Hf5Zr2N7 (R-3m)

The starting structure is that of HfN (Fm-3m), with 2/7 of the Hf replaced by Zr in one ordered arrangement.

The geometry is from PBE (Quantum ESPRESSO, 45 Ry cutoff) under symmetry constraints. Values from the machine-learned potential PET-OMAD-S follow a separate relaxation.

Computing times, on virtual CPUs of a shared server
Method | k-points | Work | Runs | Total CPU time
r2SCAN (VASP) | 10×10×10 | 2 cells of 14 atoms, relaxed | 6 | 12 h
PET-OMAD-S | n/a | 2 cells of 14 atoms, relaxed, some with phonons and elastic constants | 70 | 0.6 min
This crystal was computed as one of a series. A total includes any relaxation, mostly from another method's geometry, and further runs for band edges, spin states, other properties or references, whose cells and meshes can differ.

The density of states is a broadened average over interpolated bands, and can be 20% or more from the value at the Fermi level itself.

Trigonal, R-3m (No. 166, hexagonal axes), with a = 3.218 Å, c = 55.444 Å
N 6c (0, 0, 0.4297), 6c (0, 0, 0.2867), 3a (0, 0, 0), 6c (0, 0, 0.1429)
Zr 6c (0, 0, 0.0715)
Hf 6c (0, 0, 0.2142), 6c (0, 0, 0.3573), 3b (0, 0, 1/2)

Formation energy (eV/atom): PBE gives −1.741, PET-OMAD-S gives −1.954
Bulk modulus (GPa): PET-OMAD-S gives 257
Density of states within 0.4 eV of E_F (states/eV per atom): PBE gives 0.32

At 0 K, PET-OMAD-S finds no imaginary vibration in a supercell of 56 atoms.